Relaxed structures: NbRh

In NbRh, every Nb atom was replaced by Zr or Hf. Each began in the structure of NbRh, and the atoms and the lattice relaxed within its symmetry.

NbRh (P4/mmm), relaxed in PBEsol (VASP):
{"group": "P4/mmm", "cell": {"a": 2.827, "c": 3.831}, "sites": [["Nb", "1a", 0, 0, 0], ["Rh", "1d", 0.5, 0.5, 0.5]]}

NbRh (P4/mmm), relaxed in LDA (GPAW):
{"group": "P4/mmm", "cell": {"a": 2.808, "c": 3.807}, "sites": [["Nb", "1a", 0, 0, 0], ["Rh", "1d", 0.5, 0.5, 0.5]]}

NbRh (P4/mmm), relaxed in TM (VASP):
{"group": "P4/mmm", "cell": {"a": 2.842, "c": 3.847}, "sites": [["Nb", "1a", 0, 0, 0], ["Rh", "1d", 0.5, 0.5, 0.5]]}

HfRh (P4/mmm), relaxed in PBEsol (VASP):
{"group": "P4/mmm", "cell": {"a": 3.194, "c": 3.292}, "sites": [["Hf", "1a", 0, 0, 0], ["Rh", "1d", 0.5, 0.5, 0.5]]}

HfRh (P4/mmm), relaxed in LDA (GPAW):
{"group": "P4/mmm", "cell": {"a": 3.175, "c": 3.276}, "sites": [["Hf", "1a", 0, 0, 0], ["Rh", "1d", 0.5, 0.5, 0.5]]}

HfRh (P4/mmm), relaxed in TM (VASP):
{"group": "P4/mmm", "cell": {"a": 3.202, "c": 3.311}, "sites": [["Hf", "1a", 0, 0, 0], ["Rh", "1d", 0.5, 0.5, 0.5]]}

HfRh (P4/mmm), relaxed in r2SCAN (VASP):
{"group": "P4/mmm", "cell": {"a": 3.212, "c": 3.317}, "sites": [["Hf", "1a", 0, 0, 0], ["Rh", "1d", 0.5, 0.5, 0.5]]}

HfRh (P4/mmm), held on the lattice of NbRh, relaxed in PBEsol (VASP):
{"group": "P4/mmm", "cell": {"a": 2.827, "c": 3.831}, "sites": [["Hf", "1a", 0, 0, 0], ["Rh", "1d", 0.5, 0.5, 0.5]]}

HfRh (P4/mmm), held on the lattice of NbRh, relaxed in LDA (GPAW):
{"group": "P4/mmm", "cell": {"a": 2.808, "c": 3.807}, "sites": [["Hf", "1a", 0, 0, 0], ["Rh", "1d", 0.5, 0.5, 0.5]]}

HfRh (P4/mmm), held on the lattice of NbRh, relaxed in TM (VASP):
{"group": "P4/mmm", "cell": {"a": 2.842, "c": 3.847}, "sites": [["Hf", "1a", 0, 0, 0], ["Rh", "1d", 0.5, 0.5, 0.5]]}

HfRh (P4/mmm), held on the lattice of NbRh, relaxed in r2SCAN (VASP):
{"group": "P4/mmm", "cell": {"a": 2.849, "c": 3.854}, "sites": [["Hf", "1a", 0, 0, 0], ["Rh", "1d", 0.5, 0.5, 0.5]]}
